Crystal record: Hf5Se3S (Cm)

This crystal was derived from Ti5Se4 (I4/m) by replacing 25% of the Se by S in an ordered pattern, then replacing Ti by Hf.

Method
The geometry is from r2SCAN (VASP, 450 eV cutoff) under symmetry constraints. Values from PBEsol (Quantum ESPRESSO) and the machine-learned potential MACE-MPA-0 follow a separate relaxation.

Computing times, on virtual CPUs of a shared Intel Xeon server
Method | k-points | One run
r2SCAN (VASP) | 10×10×10 | not given
r2SCAN (GPAW) | 10×10×10 | 37 min on 8 CPUs
PBEsol (Quantum ESPRESSO) | 10×10×10 | not given
SCAN (VASP) | 10×10×10 | not given
MACE-MPA-0 | n/a | under 1 s on 1 CPU
One run is the wall time to compute the 9-atom cell from scratch, at fixed geometry with those k-points, plus any analysis of its bands, orbitals and charges, which differs between methods.

The formation energy's elemental references include the S8 molecule. The density of states is a broadened average over interpolated bands, and can be 20% or more from the value at the Fermi level itself.

Structure
The crystal is monoclinic (Cm). Its primitive cell in JSON:
{"lattice_angstrom": [[0.0, 0.0, -3.4777], [5.2499, -5.122, -1.7389], [-5.2205, -5.0927, 1.7389]], "species": ["Hf", "Hf", "Hf", "Hf", "Hf", "S", "Se", "Se", "Se"], "fractional": [[0.0002, 0.0006, 0.001], [0.6333, 0.0713, 0.3378], [0.3643, 0.9398, 0.6684], [0.6944, 0.6694, 0.0582], [0.3012, 0.3283, 0.9307], [0.7417, 0.2038, 0.6872], [0.27, 0.7833, 0.3234], [0.946, 0.3316, 0.2237], [0.0489, 0.6718, 0.7696]]}

Properties
Property | Method and value
Formation energy (eV/atom) | r2SCAN gives −1.113, PBEsol gives −1.081, MACE-MPA-0 gives −1.030
Volume per atom (Å³) | r2SCAN gives 20.66, PBEsol gives 20.16, MACE-MPA-0 gives 21.26
Bulk modulus (GPa) | MACE-MPA-0 gives 83
Density of states at E_F (states/eV per atom) | r2SCAN gives 0.43, PBEsol gives 0.46

It has no band gap in r2SCAN, and the states at the Fermi level are mainly Hf d.

Stability
At 0 K, MACE-MPA-0 finds no imaginary vibration in a supercell of 18 atoms.